V4Pd4AgAu3 (C2)

This crystal was modelled from VPdAu (C2/c) by replacing 25% of the Au by Ag in an ordered pattern.

Method
We optimised the atoms and lattice with plane-wave PBEsol in our DFT code, keeping the symmetry. We then ran r2SCAN (VASP) on the result. For comparison we relaxed it with the machine-learned potential PET-OMat-S.

Computing times, on virtual CPUs of a shared AMD EPYC server
Method | k-points | One run
PBEsol (our DFT code) | 7×6×6 | 3.1 min on 2 CPUs
r2SCAN (VASP) | 7×6×6 | not given
PET-OMat-S | n/a | under 1 s on 1 CPU
One run is the wall time to compute the 12-atom cell from scratch, at fixed geometry with those k-points, plus any analysis of its bands, orbitals and charges, which differs between methods.

Bulk V4Pd4AgAu3 was computed with parallel spins. At its relaxed geometry under PBEsol, one antiparallel start ends within 15 meV per magnetic atom, so the true order is left open.

Structure
Monoclinic, C2 (No. 5), with a = 9.126 Å, b = 8.241 Å, c = 4.747 Å, β = 100.4°
V 2a (0, 0.369, 0), 2b (0, 0.874, 1/2), 4c (0.247, 0.379, 0.749)
Pd 2a (0, 0.036, 0), 2b (0, 0.539, 1/2), 4c (0.251, 0.212, 0.252)
Ag 2a (0, 0.710, 0)
Au 2b (0, 0.212, 1/2), 4c (0.249, 0.539, 0.247)

Properties
Property | Method and value
Formation energy (eV/atom) | PET-OMat-S gives −0.121
Spin moment per atom (μB) | r2SCAN gives 0.44
Volume per atom (Å³) | PET-OMat-S gives 15.19
Bulk modulus (GPa) | PET-OMat-S gives 157

Local-orbital WC in the program SIESTA disagrees on the spin moment per atom, giving 0.00 μB. The hybrid HISS in our DFT code has no result, as its electronic state failed the program's own checks. The hybrid HSE06 in our DFT code has no result, as its electronic state failed the program's own checks.

Stability
At 0 K, PET-OMat-S finds no imaginary vibration in a supercell of 24 atoms. Its PBEsol energy of mixing from VPdAu and VPdAg in the C2/c structure is −4 meV/atom.